Relaxed structures: FeCo2Pt

The outermost plane of Fe on both faces of a (100) film of FeCo2Pt was replaced by Mn, Cu or Ru. The film has 16 atoms in its cell. They relaxed, at the in-plane lattice that an earlier step gave it.

A (100) film of FeCo2Pt, about 7 Å thick, spin-polarized, relaxed in PBEsol:
16
Lattice="7.282 0 0 0 3.621 0 0 0 18.4313" pbc="T T F"
Pt 1.769 0 6.457
Co 5.574 0 6.589
Fe 3.645 1.811 6.588
Co 7.241 1.811 6.615
Co 3.638 0 8.204
Co 1.805 1.811 8.241
Fe 7.277 0 8.316
Pt 5.46 1.811 8.364
Pt 1.819 0 10.068
Fe 3.636 1.811 10.115
Co 5.446 0 10.19
Co 7.279 1.811 10.227
Fe 0.004 0 11.843
Co 3.6 0 11.817
Co 1.933 1.811 11.842
Pt 5.41 1.811 11.974

A (100) film of FeCo2Pt, about 7 Å thick, with Mn for the outermost Fe, spin-polarized, relaxed in PBEsol:
16
Lattice="7.282 0 0 0 3.621 0 0 0 18.5198" pbc="T T F"
Pt 1.725 0 6.508
Mn 3.635 1.811 6.474
Co 5.727 0 6.593
Co 7.248 1.811 6.661
Co 3.618 0 8.298
Co 1.764 1.811 8.318
Fe 7.255 0 8.431
Pt 5.439 1.811 8.363
Fe 3.614 1.811 10.089
Pt 1.798 0 10.157
Co 5.405 0 10.202
Co 7.259 1.811 10.222
Co 3.607 0 11.859
Co 2.086 1.811 11.927
Mn 7.276 0 12.046
Pt 5.366 1.811 12.012

A (100) film of FeCo2Pt, about 7 Å thick, with Cu for the outermost Fe, spin-polarized, relaxed in PBEsol:
16
Lattice="7.282 0 0 0 3.621 0 0 0 18.5198" pbc="T T F"
Pt 1.797 0 6.526
Co 5.563 0 6.637
Cu 3.656 1.811 6.565
Co 7.265 1.811 6.678
Co 3.625 0 8.33
Fe 7.274 0 8.342
Co 1.792 1.811 8.303
Pt 5.438 1.811 8.374
Pt 1.797 0 10.145
Co 5.433 0 10.217
Fe 3.633 1.811 10.178
Co 7.266 1.811 10.19
Co 3.624 0 11.842
Co 1.922 1.811 11.883
Cu 0.015 0 11.955
Pt 5.438 1.811 11.994

A (100) film of FeCo2Pt, about 7 Å thick, with Ru for the outermost Fe, spin-polarized, relaxed in PBEsol:
16
Lattice="7.282 0 0 0 3.621 0 0 0 18.5198" pbc="T T F"
Pt 1.741 0 6.462
Ru 3.715 1.811 6.519
Co 5.518 0 6.643
Co 7.224 1.811 6.621
Co 3.626 0 8.235
Co 1.831 1.811 8.235
Fe 7.279 0 8.327
Pt 5.475 1.811 8.442
Pt 1.834 0 10.078
Fe 3.638 1.811 10.193
Co 5.472 0 10.285
Co 7.267 1.811 10.285
Co 3.583 0 11.899
Co 1.877 1.811 11.877
Ru 0.074 0 12.001
Pt 5.382 1.811 12.058
